Relaxed structures: AuSn3Sb

Films of AuSn3Sb with (010) faces were cut to different thicknesses. Each has the bulk's composition, and bare surfaces. Indices refer to the conventional cell of the ordered crystal (P21/c). The in-plane lattice was held at the bulk's, and all atoms relaxed.

AuSn3Sb (P21/c), relaxed in r2SCAN:
{"group": "P2_1/c", "cell": {"a": 10.328, "b": 4.466, "c": 12.466, "beta": 103.17}, "sites": [["Au", "4e", 0.1917, 0.7046, 0.5964], ["Sb", "4e", 0.3449, 0.177, 0.9485], ["Sn", "4e", 0.0321, 0.2206, 0.5939], ["Sn", "4e", 0.2072, 0.6762, 0.8207], ["Sn", "4e", 0.4524, 0.6381, 0.1739]]}

The (010) surface of AuSn3Sb (P21/c), 4.5 Å film, relaxed in r2SCAN:
20
Lattice="12.4918 -0.0584 0 -2.3525 10.0698 0 0 0 16.8066" pbc="T T F"
Sn 2.354 0.816 6.902
Sb 11.016 3.26 6.926
Sn 2.829 5.93 6.877
Sn 7.939 7.77 6.864
Sn 5.76 9.792 7.441
Sn 0.692 7.965 7.595
Sb 4.157 2.979 7.856
Au 0.102 1.401 8.31
Sn 9.5 5.386 8.327
Au 6.594 1.817 8.443
Au 3.546 8.195 8.363
Sn 0.639 4.625 8.479
Au 10.037 8.61 8.496
Sb 5.983 7.032 8.95
Sn 9.447 2.046 9.211
Sn 4.379 0.22 9.365
Sn 2.2 2.241 9.943
Sn 7.311 4.082 9.93
Sb -0.877 6.751 9.881
Sn 7.786 9.195 9.904

The (010) surface of AuSn3Sb (P21/c), 4.5 Å film, relaxed in PBEsol:
20
Lattice="12.203 0.0012 0 -2.2514 9.782 0 0 0 16.8066" pbc="T T F"
Sn 8.005 7.71 6.693
Sn 3.059 5.703 6.822
Sb 10.664 3.267 6.853
Sn 2.255 0.936 7.069
Sn 5.756 9.598 7.355
Sn 0.711 7.752 7.546
Sb 4.05 3.107 8.287
Sn 0.68 4.482 8.325
Au 3.522 8.079 8.252
Au -0.136 1.39 8.352
Sn 9.272 5.301 8.481
Sb 5.901 6.676 8.52
Au 10.088 8.394 8.454
Au 6.429 1.704 8.555
Sn 9.24 2.031 9.26
Sn 4.196 0.185 9.452
Sn 7.697 8.848 9.738
Sn 6.893 4.08 9.984
Sb -0.712 6.516 9.953
Sn 1.947 2.073 10.114

The (010) surface of AuSn3Sb (P21/c), 6.7 Å film, relaxed in r2SCAN:
30
Lattice="12.4918 -0.0584 0 -2.3525 10.0698 0 0 0 19.0416" pbc="T T F"
Sb 11.469 3.788 6.653
Sn 1.535 5.2 7.261
Sn 7.938 7.774 7.461
Sb 3.548 2.905 7.695
Au 3.037 7.629 7.663
Sn 5.218 9.357 7.702
Sn 0.714 1.573 7.798
Sb 4.923 5.548 7.786
Au 10.416 8.772 8.341
Sn 10.374 5.838 8.449
Au 6.861 1.965 8.511
Sn 9.596 2.273 8.469
Sn 0.453 7.94 8.84
Sn 7.53 4.726 8.91
Sn 4.785 0.088 8.97
Sn 11.03 0.059 10.072
Sn 1.284 4.755 10.132
Sn 6.699 7.911 10.201
Au 0.615 1.994 10.531
Sn 3.35 2.302 10.573
Sn 4.128 5.867 10.593
Au 4.17 8.801 10.701
Sn 6.96 1.544 11.244
Sb 9.794 2.875 11.347
Sb 11.169 5.518 11.256
Sn -1.027 9.386 11.339
Au 9.283 7.6 11.379
Sn 1.692 7.803 11.58
Sn 7.781 5.171 11.781
Sb 5.224 3.817 12.389

The (010) surface of AuSn3Sb (P21/c), 6.7 Å film, relaxed in PBEsol:
30
Lattice="12.203 0.0012 0 -2.2514 9.782 0 0 0 19.0416" pbc="T T F"
Sb 11.263 3.686 6.558
Sn 1.649 5.101 7.006
Sn 7.699 7.544 7.444
Au 3.028 7.484 7.73
Sn 0.787 1.528 7.847
Sn 5.177 9.223 7.8
Sb 3.676 2.831 7.875
Sb 4.951 5.516 7.856
Au 10.171 8.588 8.221
Sn 9.272 2.23 8.278
Sn 10.149 5.673 8.381
Au 6.46 2.057 8.5
Sn 0.43 7.6 8.765
Sn 4.558 0.065 9.106
Sn 7.433 4.585 9.174
Sn 10.659 0.066 9.936
Sn 1.332 4.585 9.867
Sn 6.532 7.6 10.277
Au 0.359 2.056 10.542
Sn 4.047 5.672 10.661
Sn 3.171 2.23 10.763
Au 4.07 8.588 10.821
Sn 6.889 1.528 11.195
Sb 9.777 2.831 11.166
Sb -1.151 5.515 11.185
Sn -0.925 9.223 11.242
Au 9.129 7.485 11.312
Sn 1.597 7.543 11.598
Sn 7.751 5.102 12.036
Sb 5.161 3.686 12.484

The (010) surface of AuSn3Sb (P21/c), 8.9 Å film, relaxed in r2SCAN:
40
Lattice="12.4918 -0.0584 0 -2.3525 10.0698 0 0 0 21.2767" pbc="T T F"
Sn 3.16 6.311 6.685
Sb -1.014 4.842 6.835
Sn 6.849 7.014 6.831
Sn 12.2 0.833 7.033
Sn 4.628 9.056 7.449
Au 9.143 8.312 7.57
Sb 5.389 4.444 7.855
Sn 9.881 2.61 8.109
Au 1.988 8.31 8.218
Sn -0.65 8.906 8.432
Sn 9.372 5.754 8.536
Sn 0.995 5.656 8.78
Sb 5.271 6.845 9.393
Sn 5.004 0.579 9.508
Au 7.81 0.876 9.454
Au 0.92 1.363 9.473
Sn 3.088 3.078 9.467
Sn 8.167 10 9.623
Sn 7.46 3.626 9.913
Sb -1.331 7.03 10.599
Sb 11.471 2.981 10.677
Sn 2.68 6.385 11.364
Sn 1.972 0.012 11.654
Sn 7.051 6.934 11.81
Au 9.219 8.649 11.804
Au 2.329 9.136 11.822
Sn 5.136 9.432 11.768
Sb 4.868 3.166 11.883
Sn 9.144 4.355 12.496
Sn 0.768 4.258 12.741
Sn 10.789 1.105 12.845
Au 8.152 1.702 13.059
Sn 0.258 7.401 13.168
Sb 4.75 5.567 13.422
Au 0.996 1.7 13.707
Sn 5.512 0.956 13.828
Sn -2.06 9.179 14.244
Sn 3.29 2.998 14.445
Sb 11.153 5.169 14.441
Sn 6.979 3.7 14.592

The (010) surface of AuSn3Sb (P21/c), 8.9 Å film, relaxed in PBEsol:
40
Lattice="12.203 0.0012 0 -2.2514 9.782 0 0 0 21.2767" pbc="T T F"
Sb -0.852 4.634 6.702
Sn 3.101 6.336 6.666
Sn 6.718 6.959 6.843
Sn -0.2 1.263 7.025
Au 9.06 8.372 7.424
Sn 4.656 9.124 7.514
Sb 5.041 4.263 7.761
Sn 9.445 2.63 7.969
Sn 9.286 5.81 8.39
Sn -0.497 8.611 8.542
Au 2.238 7.987 8.685
Sn 0.918 5.471 8.799
Sb 5.058 6.699 9.334
Au 0.937 1.354 9.514
Sn 10.392 0.081 9.592
Sn 4.943 0.791 9.56
Sn 2.9 3.226 9.626
Au 7.732 1.024 9.67
Sn 7.22 3.812 9.831
Sb 11.183 3.119 10.559
Sb -1.231 6.664 10.718
Sn 2.732 5.971 11.446
Au 2.22 8.759 11.606
Sn 7.051 6.557 11.651
Sn 5.008 8.992 11.717
Sn -0.441 9.702 11.685
Au 9.014 8.429 11.762
Sb 4.893 3.085 11.943
Sn 9.034 4.312 12.477
Au 7.714 1.796 12.591
Sn 10.448 1.173 12.734
Sn 0.665 3.973 12.887
Sn 0.507 7.153 13.307
Sb 4.911 5.52 13.515
Sn 5.296 0.659 13.763
Au 0.892 1.411 13.852
Sn 10.151 8.521 14.251
Sn 3.233 2.824 14.433
Sn 6.85 3.447 14.61
Sb 10.803 5.149 14.574
